Relaxed structures: MgZn4O5

Biaxial strain was applied to MgZn4O5 in the (100) plane. Positive strain is tensile. Indices refer to the conventional cell of the ordered crystal (Cm). On the cubic axes of the simpler crystal in which Mg and Zn aren't told apart, (100) is of the type {211}. The atoms and the rest of the lattice relaxed, so that the only stress is the imposed one.

MgZn4O5 (Cm), -0.5% biaxial strain in the (100) plane, relaxed in r2SCAN (VASP):
{"group": "Cm", "cell": {"a": 10.695, "b": 3.215, "c": 7.853, "beta": 119.1}, "sites": [["Mg", "2a", 0.4003, 0, 0.6019], ["O", "2a", 0.1007, 0.5, 0.15], ["O", "2a", 0.2015, 0, 0.5499], ["O", "2a", 0.3003, 0.5, 0.949], ["O", "2a", 0.4001, 0, 0.3522], ["O", "2a", 0.4983, 0.5, 0.7472], ["Zn", "2a", 0.0009, 0, 0.0002], ["Zn", "2a", 0.0989, 0.5, 0.4003], ["Zn", "2a", 0.1981, 0, 0.7992], ["Zn", "2a", 0.3009, 0.5, 0.2]]}

MgZn4O5 (Cm), -0.5% biaxial strain in the (100) plane, relaxed in PBEsol (VASP):
{"group": "Cm", "cell": {"a": 10.691, "b": 3.217, "c": 7.85, "beta": 119.14}, "sites": [["Mg", "2a", 0.4004, 0, 0.602], ["O", "2a", 0.1007, 0.5, 0.15], ["O", "2a", 0.2008, 0, 0.5497], ["O", "2a", 0.3005, 0.5, 0.949], ["O", "2a", 0.3998, 0, 0.3511], ["O", "2a", 0.499, 0.5, 0.7481], ["Zn", "2a", 0.0009, 0, 0.0002], ["Zn", "2a", 0.0988, 0.5, 0.4002], ["Zn", "2a", 0.1984, 0, 0.7997], ["Zn", "2a", 0.3008, 0.5, 0.1999]]}

MgZn4O5 (Cm), +0.5% biaxial strain in the (100) plane, relaxed in r2SCAN (VASP):
{"group": "Cm", "cell": {"a": 10.693, "b": 3.247, "c": 7.932, "beta": 120.22}, "sites": [["Mg", "2a", 0.4008, 0, 0.6016], ["O", "2a", 0.1001, 0.5, 0.1502], ["O", "2a", 0.201, 0, 0.5503], ["O", "2a", 0.2998, 0.5, 0.9498], ["O", "2a", 0.3996, 0, 0.3526], ["O", "2a", 0.498, 0.5, 0.7476], ["Zn", "2a", 0.0011, 0, 0.9993], ["Zn", "2a", 0.0993, 0.5, 0.3995], ["Zn", "2a", 0.1989, 0, 0.799], ["Zn", "2a", 0.3015, 0.5, 0.2]]}

MgZn4O5 (Cm), +0.5% biaxial strain in the (100) plane, relaxed in PBEsol (VASP):
{"group": "Cm", "cell": {"a": 10.689, "b": 3.25, "c": 7.929, "beta": 120.25}, "sites": [["Mg", "2a", 0.0992, 0.5, 0.3984], ["O", "2a", 0.0014, 0, 0.2514], ["O", "2a", 0.1008, 0.5, 0.6486], ["O", "2a", 0.2, 0, 0.0504], ["O", "2a", 0.2998, 0.5, 0.4499], ["O", "2a", 0.3999, 0, 0.8495], ["Zn", "2a", 0.1987, 0, 0.8006], ["Zn", "2a", 0.3008, 0.5, 0.2006], ["Zn", "2a", 0.4009, 0, 0.6003], ["Zn", "2a", 0.4985, 0.5, 0.0003]]}

MgZn4O5 (Cm), +1% biaxial strain in the (100) plane, relaxed in r2SCAN (VASP):
{"group": "Cm", "cell": {"a": 10.692, "b": 3.264, "c": 7.972, "beta": 120.75}, "sites": [["Mg", "2a", 0.401, 0, 0.6014], ["O", "2a", 0.0998, 0.5, 0.1505], ["O", "2a", 0.2007, 0, 0.5506], ["O", "2a", 0.2996, 0.5, 0.9499], ["O", "2a", 0.3993, 0, 0.3527], ["O", "2a", 0.4977, 0.5, 0.7478], ["Zn", "2a", 0.0014, 0, 0.9991], ["Zn", "2a", 0.0995, 0.5, 0.3994], ["Zn", "2a", 0.1992, 0, 0.7989], ["Zn", "2a", 0.3018, 0.5, 0.1997]]}

MgZn4O5 (Cm), +1% biaxial strain in the (100) plane, relaxed in PBEsol (VASP):
{"group": "Cm", "cell": {"a": 10.69, "b": 3.266, "c": 7.968, "beta": 120.82}, "sites": [["Mg", "2a", 0.0989, 0.5, 0.3985], ["O", "2a", 0.0016, 0, 0.2511], ["O", "2a", 0.1011, 0.5, 0.6485], ["O", "2a", 0.2002, 0, 0.0502], ["O", "2a", 0.3001, 0.5, 0.4497], ["O", "2a", 0.4001, 0, 0.8493], ["Zn", "2a", 0.1985, 0, 0.8008], ["Zn", "2a", 0.3004, 0.5, 0.2008], ["Zn", "2a", 0.4008, 0, 0.6006], ["Zn", "2a", 0.4982, 0.5, 0.0005]]}

MgZn4O5 (Cm), +1% biaxial strain in the (100) plane, other dimensions held, relaxed in r2SCAN (VASP):
{"group": "Cm", "cell": {"a": 10.72, "b": 3.264, "c": 7.972, "beta": 119.91}, "sites": [["Mg", "2a", 0.4009, 0, 0.6017], ["O", "2a", 0.1, 0.5, 0.1502], ["O", "2a", 0.2007, 0, 0.5501], ["O", "2a", 0.2996, 0.5, 0.9495], ["O", "2a", 0.3995, 0, 0.3523], ["O", "2a", 0.4978, 0.5, 0.7478], ["Zn", "2a", 0.0014, 0, 0.9999], ["Zn", "2a", 0.0995, 0.5, 0.3997], ["Zn", "2a", 0.1989, 0, 0.799], ["Zn", "2a", 0.3017, 0.5, 0.1999]]}

MgZn4O5 (Cm), +1% biaxial strain in the (100) plane, other dimensions held, relaxed in PBEsol (VASP):
{"group": "Cm", "cell": {"a": 10.716, "b": 3.266, "c": 7.968, "beta": 119.94}, "sites": [["Mg", "2a", 0.099, 0.5, 0.3982], ["O", "2a", 0.0015, 0, 0.2513], ["O", "2a", 0.101, 0.5, 0.6489], ["O", "2a", 0.2001, 0, 0.0506], ["O", "2a", 0.3001, 0.5, 0.4501], ["O", "2a", 0.4, 0, 0.8497], ["Zn", "2a", 0.1986, 0, 0.8005], ["Zn", "2a", 0.3005, 0.5, 0.2003], ["Zn", "2a", 0.4008, 0, 0.6003], ["Zn", "2a", 0.4983, 0.5, 0.0001]]}
